Relaxed structures: Sn2Si3Ge5

In Sn2Si3Ge5, every Sn atom was replaced by Hf, Ta or Pb. Each began in the structure of Sn2Si3Ge5, and the atoms and the lattice relaxed within its symmetry.

Hf2Si3Ge5 (R3m), unstable to distortion according to a learned potential, relaxed in r2SCAN:
{"group": "R3m", "cell": {"a": 3.994, "c": 52.091}, "sites": [["Ge", "3a", 0, 0, 0.1503], ["Ge", "3a", 0, 0, 0.3482], ["Ge", "3a", 0, 0, 0.5453], ["Ge", "3a", 0, 0, 0.7563], ["Ge", "3a", 0, 0, 0.9535], ["Hf", "3a", 0, 0, 0.4004], ["Hf", "3a", 0, 0, 0.5975], ["Si", "3a", 0, 0, 0.1966], ["Si", "3a", 0, 0, 0.8023], ["Si", "3a", 0, 0, 0.9996]]}

Hf2Si3Ge5 (R3m), unstable to distortion according to a learned potential, relaxed in PBEsol:
{"group": "R3m", "cell": {"a": 3.958, "c": 52.224}, "sites": [["Ge", "3a", 0, 0, 0.0463], ["Ge", "3a", 0, 0, 0.2435], ["Ge", "3a", 0, 0, 0.4546], ["Ge", "3a", 0, 0, 0.6517], ["Ge", "3a", 0, 0, 0.8496], ["Hf", "3a", 0, 0, 0.4029], ["Hf", "3a", 0, 0, 0.6], ["Si", "3a", 0, 0, 0.0004], ["Si", "3a", 0, 0, 0.1977], ["Si", "3a", 0, 0, 0.8035]]}

Ta2Si3Ge5 (R3m), unstable to distortion according to a learned potential, relaxed in PBEsol:
{"group": "R3m", "cell": {"a": 3.849, "c": 51.988}, "sites": [["Ge", "3a", 0, 0, 0.1506], ["Ge", "3a", 0, 0, 0.3495], ["Ge", "3a", 0, 0, 0.5472], ["Ge", "3a", 0, 0, 0.7554], ["Ge", "3a", 0, 0, 0.9529], ["Si", "3a", 0, 0, 0.1971], ["Si", "3a", 0, 0, 0.8017], ["Si", "3a", 0, 0, 0], ["Ta", "3a", 0, 0, 0.3988], ["Ta", "3a", 0, 0, 0.5968]]}
